Relaxed structures: Mg6In8Ga

Films of Mg6In8Ga were cut with (0001) or (10-11) faces. Each has the bulk's composition, and bare surfaces. Indices refer to the conventional cell of the ordered crystal (R-3). The in-plane lattice was held at the bulk's, and all atoms relaxed.

The (0001) surface of Mg6In8Ga (R-3), 12.2 Å film, relaxed in r2SCAN (doubtful):
30
Lattice="8.3163 0 0 -4.1581 7.2021 0 0 0 23.7665" pbc="T T F"
In 1.156 3.374 6.874
In -1.814 4.514 6.874
In 0.658 6.516 6.874
Mg 1.939 0.262 7.364
Mg 7.12 1.549 7.364
Mg 3.415 5.392 7.364
In 4.158 2.401 7.524
Ga 0 4.801 9.348
In 0 0 9.642
Mg 5.224 0.516 9.758
Mg 1.992 2.42 9.758
Mg 5.258 4.267 9.758
In -0.963 2.551 10.991
In 2.43 5.093 10.991
In -1.467 6.761 10.991
In 5.626 0.441 12.775
In 1.728 2.109 12.775
In 5.121 4.651 12.775
Mg -1.099 2.935 14.009
Mg 2.166 4.782 14.009
Mg -1.066 6.687 14.009
In 0 0 14.124
Ga 4.158 2.401 14.419
In 0 4.801 16.243
Mg 0.743 1.81 16.402
Mg -2.962 5.654 16.402
Mg 2.219 6.94 16.402
In 3.5 0.686 16.893
In 5.972 2.688 16.893
In 3.002 3.828 16.893

The (0001) surface of Mg6In8Ga (R-3), 12.2 Å film, relaxed in PBEsol:
30
Lattice="8.1873 0 0 -4.0937 7.0904 0 0 0 23.7665" pbc="T T F"
In 1.159 3.313 6.801
In -1.805 4.43 6.801
In 0.645 6.438 6.801
In 4.094 2.363 7.381
Mg 1.897 0.198 7.493
Mg 7.067 1.544 7.493
Mg 3.317 5.348 7.493
Ga 0 4.727 9.242
Mg 5.095 0.579 9.704
Mg 2.048 2.389 9.704
Mg 5.138 4.123 9.704
In 0 0 9.834
In -0.887 2.624 11.058
In 2.265 5.01 11.058
In -1.378 6.547 11.058
In 5.472 0.544 12.708
In 1.829 2.08 12.708
In 4.981 4.467 12.708
In 0 0 13.932
Mg -1.045 2.968 14.062
Mg 2.046 4.702 14.062
Mg -1.001 6.511 14.062
Ga 4.094 2.363 14.525
Mg 0.777 1.742 16.273
Mg -2.973 5.547 16.273
Mg 2.197 6.892 16.273
In 0 4.727 16.386
In 3.449 0.652 16.965
In 5.898 2.66 16.965
In 2.934 3.778 16.965
